Relaxed structures: Zr5CoPb3

In Zr5CoPb3, one Co atom in 4 was replaced by Ni, Pt or Au. All runs used one cell of 36 atoms, in which the atoms and the lattice relaxed.

Zr5CoPb3 (P63/mcm), relaxed in PBEsol:
{"group": "P6_3/mcm", "cell": {"a": 8.702, "c": 5.801}, "sites": [["Co", "2b", 0, 0, 0], ["Pb", "6g", 0, 0.3964, 0.75], ["Zr", "4d", "1/3", "2/3", 0], ["Zr", "6g", 0, 0.2424, 0.25]]}

Ni substituting for Co in Zr5CoPb3 (P63/mcm), 1 in 4, relaxed in PBEsol:
{"group": "P-31m", "cell": {"a": 8.689, "c": 11.648}, "sites": [["Co", "1b", 0, 0, 0.5], ["Co", "2e", 0, 0, 0.2495], ["Ni", "1a", 0, 0, 0], ["Pb", "6k", 0, 0.3939, 0.876], ["Pb", "6k", 0, 0.3969, 0.3751], ["Zr", "2c", "1/3", "2/3", 0], ["Zr", "2d", "1/3", "2/3", 0.5], ["Zr", "4h", "1/3", "2/3", 0.2495], ["Zr", "6k", 0, 0.2419, 0.6248], ["Zr", "6k", 0, 0.2453, 0.1285]]}

Ni substituting for Co in Zr5CoPb3 (P63/mcm), 1 in 4, relaxed in r2SCAN:
{"group": "P-31m", "cell": {"a": 8.774, "c": 11.766}, "sites": [["Co", "1b", 0, 0, 0.5], ["Co", "2e", 0, 0, 0.2497], ["Ni", "1a", 0, 0, 0], ["Pb", "6k", 0, 0.3944, 0.8761], ["Pb", "6k", 0, 0.3975, 0.375], ["Zr", "2c", "1/3", "2/3", 0], ["Zr", "2d", "1/3", "2/3", 0.5], ["Zr", "4h", "1/3", "2/3", 0.2496], ["Zr", "6k", 0, 0.2401, 0.6245], ["Zr", "6k", 0, 0.2434, 0.129]]}

Pt substituting for Co in Zr5CoPb3 (P63/mcm), 1 in 4, relaxed in PBEsol:
{"group": "P-31m", "cell": {"a": 8.716, "c": 11.652}, "sites": [["Co", "1b", 0, 0, 0.5], ["Co", "2e", 0, 0, 0.2457], ["Pb", "6k", 0, 0.3922, 0.8756], ["Pb", "6k", 0, 0.3973, 0.3765], ["Pt", "1a", 0, 0, 0], ["Zr", "2c", "1/3", "2/3", 0], ["Zr", "2d", "1/3", "2/3", 0.5], ["Zr", "4h", "1/3", "2/3", 0.2499], ["Zr", "6k", 0, 0.2413, 0.6247], ["Zr", "6k", 0, 0.2538, 0.133]]}

Pt substituting for Co in Zr5CoPb3 (P63/mcm), 1 in 4, relaxed in r2SCAN:
{"group": "P-31m", "cell": {"a": 8.797, "c": 11.781}, "sites": [["Co", "1b", 0, 0, 0.5], ["Co", "2e", 0, 0, 0.2467], ["Pb", "6k", 0, 0.3932, 0.8756], ["Pb", "6k", 0, 0.3981, 0.3763], ["Pt", "1a", 0, 0, 0], ["Zr", "2c", "1/3", "2/3", 0], ["Zr", "2d", "1/3", "2/3", 0.5], ["Zr", "4h", "1/3", "2/3", 0.2499], ["Zr", "6k", 0, 0.2397, 0.6241], ["Zr", "6k", 0, 0.2515, 0.1341]]}

Au substituting for Co in Zr5CoPb3 (P63/mcm), 1 in 4, spin-polarized, relaxed in PBEsol:
{"group": "P-31m", "cell": {"a": 8.703, "c": 11.724}, "sites": [["Au", "1a", 0, 0, 0], ["Co", "1b", 0, 0, 0.5], ["Co", "2e", 0, 0, 0.2433], ["Pb", "6k", 0, 0.388, 0.8767], ["Pb", "6k", 0, 0.3983, 0.377], ["Zr", "2c", "1/3", "2/3", 0], ["Zr", "2d", "1/3", "2/3", 0.5], ["Zr", "4h", "1/3", "2/3", 0.2496], ["Zr", "6k", 0, 0.2399, 0.6244], ["Zr", "6k", 0, 0.2599, 0.1377]]}

Au substituting for Co in Zr5CoPb3 (P63/mcm), 1 in 4, spin-polarized, relaxed in r2SCAN (doubtful):
{"group": "P-31m", "cell": {"a": 8.785, "c": 11.871}, "sites": [["Au", "1a", 0, 0, 0], ["Co", "1b", 0, 0, 0.5], ["Co", "2e", 0, 0, 0.2404], ["Pb", "6k", 0, 0.3861, 0.8763], ["Pb", "6k", 0, 0.3963, 0.3767], ["Zr", "2c", "1/3", "2/3", 0], ["Zr", "2d", "1/3", "2/3", 0.5], ["Zr", "4h", "1/3", "2/3", 0.2497], ["Zr", "6k", 0, 0.2415, 0.6249], ["Zr", "6k", 0, 0.263, 0.1354]]}
